Relaxed structures: Y3GaO

In Y3GaO, every Y atom was replaced by In, Er or Lu. Each began in the structure of Y3GaO, and the atoms and the lattice relaxed within its symmetry.

Y3GaO (Pm-3m), relaxed in PBEsol (VASP):
{"group": "Pm-3m", "cell": {"a": 4.641}, "sites": [["Ga", "1a", 0, 0, 0], ["O", "1b", 0.5, 0.5, 0.5], ["Y", "3c", 0, 0.5, 0.5]]}

Y3GaO (Pm-3m), relaxed in WC (GPAW):
{"group": "Pm-3m", "cell": {"a": 4.641}, "sites": [["Ga", "1a", 0, 0, 0], ["O", "1b", 0.5, 0.5, 0.5], ["Y", "3c", 0, 0.5, 0.5]]}

Y3GaO (Pm-3m), relaxed in TM (VASP):
{"group": "Pm-3m", "cell": {"a": 4.67}, "sites": [["Ga", "1a", 0, 0, 0], ["O", "1b", 0.5, 0.5, 0.5], ["Y", "3c", 0, 0.5, 0.5]]}

Y3GaO (Pm-3m), relaxed in LDA (SIESTA):
{"group": "Pm-3m", "cell": {"a": 4.605}, "sites": [["Ga", "1a", 0, 0, 0], ["O", "1b", 0.5, 0.5, 0.5], ["Y", "3c", 0, 0.5, 0.5]]}

In3GaO (Pm-3m), unstable to distortion according to a learned potential, relaxed in WC (GPAW):
{"group": "Pm-3m", "cell": {"a": 4.732}, "sites": [["Ga", "1a", 0, 0, 0], ["In", "3c", 0, 0.5, 0.5], ["O", "1b", 0.5, 0.5, 0.5]]}

In3GaO (Pm-3m), unstable to distortion according to a learned potential, relaxed in r2SCAN (VASP):
{"group": "Pm-3m", "cell": {"a": 4.76}, "sites": [["Ga", "1a", 0, 0, 0], ["In", "3c", 0, 0.5, 0.5], ["O", "1b", 0.5, 0.5, 0.5]]}

In3GaO (Pm-3m), unstable to distortion according to a learned potential, relaxed in TM (VASP):
{"group": "Pm-3m", "cell": {"a": 4.691}, "sites": [["Ga", "1a", 0, 0, 0], ["In", "3c", 0, 0.5, 0.5], ["O", "1b", 0.5, 0.5, 0.5]]}

In3GaO (Pm-3m), unstable to distortion according to a learned potential, relaxed in LDA (SIESTA):
{"group": "Pm-3m", "cell": {"a": 4.699}, "sites": [["Ga", "1a", 0, 0, 0], ["In", "3c", 0, 0.5, 0.5], ["O", "1b", 0.5, 0.5, 0.5]]}

Er3GaO (Pm-3m), spin-polarized, relaxed in r2SCAN (VASP):
{"group": "Pm-3m", "cell": {"a": 4.663}, "sites": [["Er", "3c", 0, 0.5, 0.5], ["Ga", "1a", 0, 0, 0], ["O", "1b", 0.5, 0.5, 0.5]]}

Lu3GaO (Pm-3m), unstable to distortion according to a learned potential, relaxed in PBEsol (VASP):
{"group": "Pm-3m", "cell": {"a": 4.521}, "sites": [["Ga", "1a", 0, 0, 0], ["Lu", "3c", 0, 0.5, 0.5], ["O", "1b", 0.5, 0.5, 0.5]]}

Lu3GaO (Pm-3m), unstable to distortion according to a learned potential, relaxed in r2SCAN (VASP):
{"group": "Pm-3m", "cell": {"a": 4.556}, "sites": [["Ga", "1a", 0, 0, 0], ["Lu", "3c", 0, 0.5, 0.5], ["O", "1b", 0.5, 0.5, 0.5]]}

Lu3GaO (Pm-3m), unstable to distortion according to a learned potential, relaxed in TM (VASP):
{"group": "Pm-3m", "cell": {"a": 4.531}, "sites": [["Ga", "1a", 0, 0, 0], ["Lu", "3c", 0, 0.5, 0.5], ["O", "1b", 0.5, 0.5, 0.5]]}

In3GaO (Pm-3m), held on the lattice of Y3GaO, relaxed in PBEsol (VASP):
{"group": "Pm-3m", "cell": {"a": 4.641}, "sites": [["Ga", "1a", 0, 0, 0], ["In", "3c", 0, 0.5, 0.5], ["O", "1b", 0.5, 0.5, 0.5]]}

In3GaO (Pm-3m), held on the lattice of Y3GaO, relaxed in r2SCAN (VASP):
{"group": "Pm-3m", "cell": {"a": 4.688}, "sites": [["Ga", "1a", 0, 0, 0], ["In", "3c", 0, 0.5, 0.5], ["O", "1b", 0.5, 0.5, 0.5]]}

In3GaO (Pm-3m), held on the lattice of Y3GaO, relaxed in TM (VASP):
{"group": "Pm-3m", "cell": {"a": 4.67}, "sites": [["Ga", "1a", 0, 0, 0], ["In", "3c", 0, 0.5, 0.5], ["O", "1b", 0.5, 0.5, 0.5]]}
